Computed properties of BaSrHf2S6 (P-6m2)

BaSrHf2S6 was modelled from BaSrTi2S6 (P-6m2; itself made from BaTiS3 by substitution) by replacing Ti by Hf.

How was it computed?
Structure relaxed by PBE in the program VASP. Also run on that structure: the hybrid HSE06 (VASP) and LDA (GPAW). Relaxed separately: the machine-learned potential SevenNet-l3i5.

Computing times, on virtual CPUs of a shared server
Method | k-points | One run
PBE (VASP) | 5×5×5 | not given
LDA (GPAW) | 5×5×5 | 2.1 min on 2 CPUs
HSE06 (VASP) | 3×3×3 | not given
SevenNet-l3i5 | n/a | under 1 s on 1 CPU
One run is the wall time to compute the 10-atom cell from scratch, at fixed geometry with those k-points, plus any analysis of its bands, orbitals and charges, which differs between methods.

A machine-learned potential finds that this structure, once disturbed, distorts and gains at least 61 meV per atom. The formation energy's elemental references include the S8 molecule.

Where are the atoms?
The crystal is hexagonal (P-6m2). Its primitive cell in extended XYZ format, in Å:
10
Lattice="6.8454 0 0 -3.4227 5.9283 0 0 0 6.1792" pbc="T T T"
S 1.679 2.983 3.09
S 1.676 0.968 0
S 3.423 3.992 0
S 0 5.891 3.09
S 5.169 0.968 0
S -1.679 2.983 3.09
Hf 3.423 1.976 4.635
Hf 3.423 1.976 1.544
Sr 0 0 3.09
Ba 0 3.952 0

What does the calculation predict?
Band gap (eV): PBE gives 0.09, HSE06 gives 0.81, LDA gives 0.00
Formation energy (eV/atom): PBE gives −1.729, SevenNet-l3i5 gives −1.753
Volume per atom (Å³): PBE gives 25.08, SevenNet-l3i5 gives 25.16

The PBE gap is so narrow that the bands may be crossed or inverted.

What is known of its stability?
At 0 K, SevenNet-l3i5 finds it unstable against strain.